CdB2HfO6 (R-3)

The starting structure is that of MnB2SnO6 (R-3), with Mn replaced by Cd and Sn replaced by Hf.

GPAW relaxed the cell in PBEsol, with GPAW's PBE PAW data sets, plane waves to 800 eV, Gaussian smearing of 0.02 eV. That geometry also served for the hybrid HSE06@PBE (GPAW). A copy was also relaxed with the machine-learned potential MACE-MPA-0.

Computing times, on virtual CPUs of a shared server
Method | k-points | One run
PBEsol (GPAW) | 6×6×6 | 4 min on 2 CPUs
r2SCAN+rVV10 (VASP) | 6×6×6 | not given
HSE06@PBE (GPAW) | 3×3×3 | 2.7 min on 2 CPUs
MACE-MPA-0 | n/a | under 1 s on 1 CPU
One run is the wall time to compute the 10-atom cell from scratch, at fixed geometry with those k-points, plus any analysis of its bands, orbitals and charges, which differs between methods.

The HSE06@PBE k-mesh misses a band edge, which was reached by a step of 0.30 eV along the PBEsol bands.

The crystal is trigonal (R-3). Its primitive cell in extended XYZ format, in Å:
10
Lattice="-2.45 1.4145 -5.196 2.45 1.4145 -5.196 0 -2.829 -5.196" pbc="T T T"
B 0 0 -3.833
B 0 0 -11.755
O -0.586 -1.578 -9.023
O -1.074 1.297 -9.023
O -1.66 -0.282 -6.565
O 1.66 0.282 -9.023
O 0.586 1.578 -6.565
O 1.074 -1.297 -6.565
Cd 0 0 0
Hf 0 0 -7.794

Property | Method and value
Band gap (eV) | PBEsol gives 3.92, HSE06@PBE gives 5.76
Formation energy (eV/atom) | PBEsol gives −2.541, MACE-MPA-0 gives −2.692
Volume per atom (Å³) | PBEsol gives 10.80, MACE-MPA-0 gives 11.22
Bulk modulus (GPa) | MACE-MPA-0 gives 125
Harmonic-mean electron mass (m_e) | PBEsol gives 0.572
Harmonic-mean hole mass (m_e) | PBEsol gives 1.13

In PBEsol the gap is indirect; the valence edge is mainly O p; the conduction edge is mainly O s and Cd s.

At 0 K, MACE-MPA-0 finds no imaginary vibration in a supercell of 80 atoms.